Relaxed structures: ScPd2Zn3

In ScPd2Zn3, a fraction x of the Sc atoms was replaced by Zr. Every composition used one cell of 12 atoms with 2 of these sites, and the atoms and the lattice relaxed.

ScPd2Zn3 (P4mm), relaxed in N12 (VASP):
{"group": "P4mm", "cell": {"a": 3.248, "c": 8.713}, "sites": [["Pd", "1a", 0, 0, 0.3464], ["Pd", "1b", 0.5, 0.5, 0.8204], ["Sc", "1a", 0, 0, 0.9963], ["Zn", "1a", 0, 0, 0.6607], ["Zn", "1b", 0.5, 0.5, 0.1965], ["Zn", "1b", 0.5, 0.5, 0.5017]]}

ScPd2Zn3 (P4mm), relaxed in HSE03 (our DFT code):
{"group": "P4mm", "cell": {"a": 3.276, "c": 8.804}, "sites": [["Pd", "1a", 0, 0, 0.3449], ["Pd", "1b", 0.5, 0.5, 0.8237], ["Sc", "1a", 0, 0, 0.996], ["Zn", "1a", 0, 0, 0.6613], ["Zn", "1b", 0.5, 0.5, 0.1965], ["Zn", "1b", 0.5, 0.5, 0.4997]]}

ZrScPd4Zn6 (I4mm), relaxed in PBEsol (our DFT code):
{"group": "I4mm", "cell": {"a": 4.575, "c": 17.407}, "sites": [["Pd", "2a", 0, 0, 0.174], ["Pd", "2a", 0, 0, 0.6734], ["Pd", "4b", 0, 0.5, 0.4089], ["Sc", "2a", 0, 0, 0.4989], ["Zn", "2a", 0, 0, 0.3299], ["Zn", "2a", 0, 0, 0.8294], ["Zn", "4b", 0, 0.5, 0.0985], ["Zn", "4b", 0, 0.5, 0.2508], ["Zr", "2a", 0, 0, 0.0001]]}

ZrScPd4Zn6 (I4mm), relaxed in N12 (VASP):
{"group": "I4mm", "cell": {"a": 4.589, "c": 17.59}, "sites": [["Pd", "2a", 0, 0, 0.1747], ["Pd", "2a", 0, 0, 0.674], ["Pd", "4b", 0, 0.5, 0.4084], ["Sc", "2a", 0, 0, 0.4988], ["Zn", "2a", 0, 0, 0.3308], ["Zn", "2a", 0, 0, 0.8296], ["Zn", "4b", 0, 0.5, 0.0986], ["Zn", "4b", 0, 0.5, 0.2504], ["Zr", "2a", 0, 0, 0.9995]]}

ZrScPd4Zn6 (I4mm), relaxed in HSE06 (our DFT code):
{"group": "I4mm", "cell": {"a": 4.655, "c": 17.53}, "sites": [["Pd", "2a", 0, 0, 0.1721], ["Pd", "2a", 0, 0, 0.6723], ["Pd", "4b", 0, 0.5, 0.4128], ["Sc", "2a", 0, 0, 0.4983], ["Zn", "2a", 0, 0, 0.3305], ["Zn", "2a", 0, 0, 0.8302], ["Zn", "4b", 0, 0.5, 0.0979], ["Zn", "4b", 0, 0.5, 0.2493], ["Zr", "2a", 0, 0, 0.9987]]}

ZrScPd4Zn6 (I4mm), relaxed in HSE03 (our DFT code):
{"group": "I4mm", "cell": {"a": 4.655, "c": 17.571}, "sites": [["Pd", "2a", 0, 0, 0.1725], ["Pd", "2a", 0, 0, 0.6725], ["Pd", "4b", 0, 0.5, 0.4123], ["Sc", "2a", 0, 0, 0.4982], ["Zn", "2a", 0, 0, 0.3306], ["Zn", "2a", 0, 0, 0.8302], ["Zn", "4b", 0, 0.5, 0.098], ["Zn", "4b", 0, 0.5, 0.2493], ["Zr", "2a", 0, 0, 0.9988]]}
